CuAg2O (C2/m)

CuAg2O was built from Ag3O (P-31m) by replacing 33.3% of the Ag by Cu in an ordered pattern.

Method
Structure relaxed by r2SCAN in our DFT code. Relaxed separately: the hybrid HSE06 (our DFT code), PBEsol (our DFT code) and the machine-learned potential MACE-MPA-0.

Computing times, on virtual CPUs of a shared AMD EPYC server
Method | k-points | One run
r2SCAN (our DFT code) | 8×8×7 | 98 s on 1 CPU
PBEsol (our DFT code) | 8×8×7 | 98 s on 1 CPU
r2SCAN+D4 (our DFT code) | 8×8×7 | 68 s on 1 CPU
HSEsol (our DFT code) | 8×8×7 | 97 s on 8 CPUs
HSE06 (our DFT code) | 8×8×7 | 1.7 min on 8 CPUs
HSE06 (VASP) | 4×4×4 | not given
MACE-MPA-0 | n/a | under 1 s on 1 CPU
One run is the wall time to compute the 8-atom cell from scratch, at fixed geometry with those k-points, plus any analysis of its bands, orbitals and charges, which differs between methods.

HSE06 tends to make a metal's bands too wide and its moments too large, so a GGA is often nearer to measurement. The density of states is a broadened average over interpolated bands, and can be 20% or more from the value at the Fermi level itself.

Structure
data_CuAg2O
_symmetry_space_group_name_H-M 'C2/m'
_symmetry_Int_Tables_number 12
_cell_length_a 4.938
_cell_length_b 9.302
_cell_length_c 4.822
_cell_angle_alpha 90
_cell_angle_beta 97.81
_cell_angle_gamma 90
loop_
_atom_site_label
_atom_site_fract_x
_atom_site_fract_y
_atom_site_fract_z
O1 0 0.3518 0
Ag1 0.1566 0.1511 0.2864
Cu1 0.6823 0 0.2632

Properties
Formation energy (eV/atom): r2SCAN gives −0.163, HSE06 gives −0.047, PBEsol gives −0.096, MACE-MPA-0 gives −0.139
Volume per atom (Å³): r2SCAN gives 13.72, HSE06 gives 14.03, PBEsol gives 13.33, MACE-MPA-0 gives 14.14
Bulk modulus (GPa): PBEsol gives 127, MACE-MPA-0 gives 94
Density of states within 0.4 eV of E_F (states/eV per atom): r2SCAN gives 0.28, HSE06 gives 0.12, PBEsol gives 0.30
Shear modulus (GPa): PBEsol gives 34, MACE-MPA-0 gives 27
Debye temperature from elasticity (K): PBEsol gives 273, MACE-MPA-0 gives 245

It has no band gap in r2SCAN, and the states at the Fermi level are mainly Cu d and O p. It has none in HSEsol or HSE06 either.

Stability
At 0 K, PBEsol finds no imaginary vibration at the zone centre. Its r2SCAN energy of mixing from Ag3O and Cu3O in the P-31m structure is +12 meV/atom.